Magnetic moments of Na4MnFe3O8 (P2/m)

The starting structure is that of Li4CrFe3O8 (P2/m), with Cr replaced by Mn, and Li replaced by Na.

Method
VASP relaxed the atoms and the lattice in PBE+U, with PBE PAW potentials (O, Na_pv, Mn_pv, Fe_pv), a 520 eV cutoff, Gaussian smearing of 0.05 eV, U = 3.9 eV on Mn d, U = 5.3 eV on Fe d and 5×4×4 k-points along the computed cell's own vectors. r2SCAN was run once at that geometry, with no U, from the same starting spins. The spins are collinear and spin–orbit coupling is left out, so no moment has an orbital part. An atom's moment is the part within a sphere round it, so the atoms' moments needn't add up to the cell's. In a test, such moments on V to Ni lay typically 0.2 to 0.4 μB from measured ordered moments. In a test, a search of spin orders like the one below ended with antiparallel spins for three in four known antiferromagnets, and with parallel ones for seven in eight ferromagnets.

Computing times, on virtual CPUs of a shared server
Method | k-points | Work | Runs | Total CPU time
PBE+U (VASP) | 5×4×4 | 1 cell of 16 atoms, relaxed | 6 | 63 min
r2SCAN (VASP) | 5×4×4 | 1 cell of 16 atoms, fixed geometry | 1 | 28 min
A total includes any relaxation, mostly from another method's geometry, and further runs for band edges, spin states, other properties or references, whose cells and meshes can differ.

The PBE+U formation energy is against the pure elements, each relaxed by the same method but with no U on Mn or Fe. It includes the fitted corrections of Wang et al. (2021) that the Materials Project uses: −0.687 eV for each O, −1.668 eV for each Mn and −2.256 eV for each Fe. In a test on known compounds, such values lay typically 0.05 eV per atom from measured enthalpies, and over 0.18 in one case of ten. It doesn't show whether the crystal is stable against other compounds.

Results
Property | Method and value
Net spin moment of the 16-atom cell | PBE+U gives 1.00 μB, r2SCAN gives 1.00 μB
Formation energy | PBE+U gives −1.855 eV/atom
Volume | PBE+U gives 11.01 Å³ per atom

In PBE+U the state given has antiparallel spins that don't cancel, and a gap at the computed k-points. Its spins started with sizes of 5 μB on Mn and 5 μB on Fe. The crystal was first relaxed from a start with parallel spins, and two other patterns of signs were then tried at that geometry. The lower lay 20 meV per atom of Fe or Mn below the first state, so it was relaxed in its turn and is the one given. The first had parallel spins, with a net moment of 19.00 μB for this cell. An order that wasn't tried may lie lower. The relaxation kept the symmetry of the atoms and their starting spins. Any distortions of under 0.02 Å were then averaged out.

Structure
The crystal is monoclinic, P2/m (No. 10), with a = 5.252 Å, b = 6.196 Å, c = 5.667 Å, β = 107.2°. These and the sites are of the conventional cell, and the computed one has 16 atoms.

Element | Site | Position | Spin moment in PBE+U (μB) | Spin moment in r2SCAN (μB)
O | 4o | 0.2395, 0.2551, 0.7034 | 0.00 | 0.00
O | 2m | 0.2560, 0, 0.3066 | 0.20 | 0.21
O | 2n | 0.2651, 1/2, 0.2982 | 0.09 | 0.11
Na | 2i | 0, 0.2523, 0 | 0.01 | 0.01
Na | 1d | 1/2, 0, 0 | 0.00 | 0.00
Na | 1e | 1/2, 1/2, 0 | 0.00 | 0.00
Mn | 1c | 0, 0, 1/2 | −3.89 | −3.72
Fe | 1f | 0, 1/2, 1/2 | −4.28 | −4.10
Fe | 2l | 1/2, 0.2541, 1/2 | 4.27 | 4.08